Relaxed structures: CoNi2Cu5

One point defect at a time was put into CoNi2Cu5: Ni-on-Co antisite; Ni vacancy (next to 1 Co, 7 Cu and 4 Ni). The perfect cell has 32 atoms. Its lattice was held, and the atoms relaxed.

CoNi2Cu5 (Pm), spin-polarized, relaxed in r2SCAN:
{"group": "Pm", "cell": {"a": 4.34, "b": 2.487, "c": 8.361, "beta": 99.53}, "sites": [["Co", "1b", 0.5038, 0.5, 0.9967], ["Cu", "1a", 0.2443, 0, 0.7487], ["Cu", "1a", 0.5024, 0, 0.5035], ["Cu", "1a", 0.7507, 0, 0.2489], ["Cu", "1b", 0.2505, 0.5, 0.2489], ["Cu", "1b", 0.9982, 0.5, 0.5003], ["Ni", "1a", 0.0031, 0, 0.9975], ["Ni", "1b", 0.7469, 0.5, 0.7555]]}

CoNi2Cu5 (Pm), spin-polarized, relaxed in PBEsol:
{"group": "Pm", "cell": {"a": 4.321, "b": 2.477, "c": 8.288, "beta": 99.47}, "sites": [["Co", "1b", 0.5045, 0.5, 0.9965], ["Cu", "1a", 0.2436, 0, 0.7501], ["Cu", "1a", 0.5016, 0, 0.5034], ["Cu", "1a", 0.7506, 0, 0.2471], ["Cu", "1b", 0.2514, 0.5, 0.2483], ["Cu", "1b", 0.9973, 0.5, 0.5001], ["Ni", "1a", 0.005, 0, 0.9983], ["Ni", "1b", 0.7459, 0.5, 0.7561]]}

A neutral Ni-on-Co antisite in CoNi2Cu5 (Pm), 32-atom cell, spin-polarized, relaxed in r2SCAN:
32
Lattice="-4.3399 4.9741 -0.0166 -4.3399 -4.9741 -0.0166 2.9244 0 8.2573" pbc="T T T"
Cu -3.604 -3.731 2.026
Cu -5.774 -2.487 2.035
Cu -3.61 -1.242 2.038
Cu -5.778 0.003 2.019
Cu -3.607 1.244 2.04
Cu -5.778 2.484 2.019
Cu -3.61 3.729 2.038
Cu -1.434 0 2.052
Cu -2.87 -2.488 4.135
Cu -5.055 -1.238 4.108
Cu -0.715 -1.249 4.124
Cu -2.872 0 4.146
Cu -5.054 1.244 4.108
Cu -0.714 1.244 4.122
Cu -2.872 2.487 4.146
Cu 1.47 0 4.151
Ni -2.161 -3.731 6.22
Cu 0.011 -2.493 6.188
Ni -2.161 -1.245 6.226
Cu -4.329 0.006 6.171
Cu 0.006 -0.001 6.168
Ni -2.154 1.244 6.219
Cu 0.006 2.488 6.168
Ni -2.161 3.732 6.226
Ni -1.406 -2.487 8.218
Co -3.572 -1.267 8.206
Co 0.768 -1.22 8.223
Ni -5.746 0 8.202
Ni -1.407 0.005 8.216
Ni -3.57 1.244 8.219
Co 0.77 1.244 8.222
Ni -1.407 2.482 8.216

A neutral Ni-on-Co antisite in CoNi2Cu5 (Pm), 32-atom cell, spin-polarized, relaxed in PBEsol:
32
Lattice="-4.321 4.9542 -0.0203 -4.321 -4.9542 -0.0203 2.9191 0 8.1893" pbc="T T T"
Cu -3.584 -3.716 2.011
Cu -5.745 -2.478 2
Cu -3.585 -1.237 2.012
Cu -5.748 -0.001 1.987
Cu -1.424 0 2.02
Cu -3.587 1.239 2.009
Cu -5.748 2.478 1.987
Cu -3.585 3.714 2.012
Cu -2.857 -2.477 4.099
Cu -5.031 -1.234 4.067
Cu -0.71 -1.243 4.088
Cu -2.859 -0.001 4.103
Cu 1.464 0 4.119
Cu -5.031 1.239 4.068
Cu -0.711 1.239 4.085
Cu -2.859 2.478 4.103
Cu 0.013 -2.48 6.145
Cu -4.308 0.003 6.125
Cu 0.004 0 6.127
Cu 0.004 2.477 6.127
Ni -2.15 -3.716 6.176
Ni -2.154 -1.24 6.171
Ni -2.143 1.239 6.153
Ni -2.154 3.717 6.171
Co -3.544 -1.271 8.131
Ni -5.705 -0.004 8.137
Ni -1.389 0.001 8.148
Ni -3.547 1.239 8.15
Ni -1.389 2.476 8.148
Ni -1.384 -2.473 8.158
Co 0.777 -1.206 8.151
Co 0.78 1.239 8.151

A neutral Ni vacancy (next to 1 Co, 7 Cu and 4 Ni) in CoNi2Cu5 (Pm), 32-atom cell, spin-polarized, relaxed in r2SCAN:
31
Lattice="-4.3399 4.9741 -0.0166 -4.3399 -4.9741 -0.0166 2.9244 0 8.2573" pbc="T T T"
Cu -3.602 -3.731 2.048
Cu -5.778 -2.489 2.029
Cu -3.607 -1.246 2.035
Cu -5.772 0 2.033
Cu -1.438 0.002 2.045
Cu -3.601 1.244 2.023
Cu -5.772 2.487 2.033
Cu -3.607 3.733 2.035
Cu -5.063 -1.245 4.117
Cu -0.723 -1.242 4.134
Cu -2.885 -0.001 4.14
Cu -5.066 1.244 4.112
Cu -0.711 1.244 4.127
Cu -2.885 2.488 4.14
Cu -2.866 -2.492 4.156
Cu 1.474 0.005 4.173
Cu -4.315 -2.492 6.155
Cu -0.036 -2.497 6.178
Ni -2.173 -1.234 6.23
Cu -4.376 0.01 6.161
Cu 0.024 0.005 6.172
Ni -2.17 1.244 6.213
Ni -2.173 3.721 6.23
Ni -1.396 -2.496 8.223
Co -3.552 -1.253 8.198
Co 0.788 -1.234 8.214
Ni -5.736 0.009 8.207
Ni -1.389 -0.001 8.213
Co -3.577 1.244 8.202
Co 0.817 1.244 8.184
Ni -1.389 2.488 8.213

A neutral Ni vacancy (next to 1 Co, 7 Cu and 4 Ni) in CoNi2Cu5 (Pm), 32-atom cell, spin-polarized, relaxed in PBEsol:
31
Lattice="-4.321 4.9542 -0.0203 -4.321 -4.9542 -0.0203 2.9191 0 8.1893" pbc="T T T"
Cu -3.582 -3.716 2.02
Cu -5.748 -2.475 1.994
Cu -3.585 -1.245 2.006
Cu -5.742 0.002 1.998
Cu -1.427 -0.002 2.014
Cu -3.573 1.239 1.997
Cu -5.742 2.476 1.998
Cu -3.585 3.722 2.006
Cu -2.849 -4.948 4.119
Cu -2.849 -2.484 4.119
Cu -5.035 -1.24 4.076
Cu -0.714 -1.237 4.097
Cu -2.867 -0.002 4.103
Cu -5.036 1.239 4.072
Cu -0.705 1.239 4.093
Cu -2.867 2.479 4.103
Cu -0.03 -2.487 6.135
Cu -4.351 0.01 6.115
Cu 0.03 0.008 6.136
Cu 0.03 2.469 6.136
Ni -2.16 -1.239 6.175
Ni -2.159 1.239 6.17
Ni -2.16 3.716 6.175
Ni -1.397 -2.49 8.143
Co -3.534 -1.236 8.121
Co 0.787 -1.241 8.141
Ni -5.718 0.013 8.123
Ni -1.372 -0.003 8.149
Co -3.556 1.239 8.127
Co 0.814 1.239 8.132
Ni -1.372 2.48 8.149
